Relaxed structures: Hf3ZrFe4

The Zr and Hf atoms of Hf3ZrFe4 were arranged in different patterns on the sites that they share. All patterns used one cell of 16 atoms with 8 of these sites, and the atoms and the lattice relaxed.

Hf3ZrFe4 (I4/mmm), I4/mmm order with 50% unlike pairs, relaxed in PBEsol (VASP):
{"group": "I4/mmm", "cell": {"a": 4.383, "c": 24.813}, "sites": [["Fe", "8g", 0, 0.5, 0.0622], ["Fe", "8g", 0, 0.5, 0.1878], ["Hf", "2a", 0, 0, 0], ["Hf", "2b", 0, 0, 0.5], ["Hf", "4e", 0, 0, 0.2504], ["Hf", "4e", 0, 0, 0.3751], ["Zr", "4e", 0, 0, 0.1251]]}
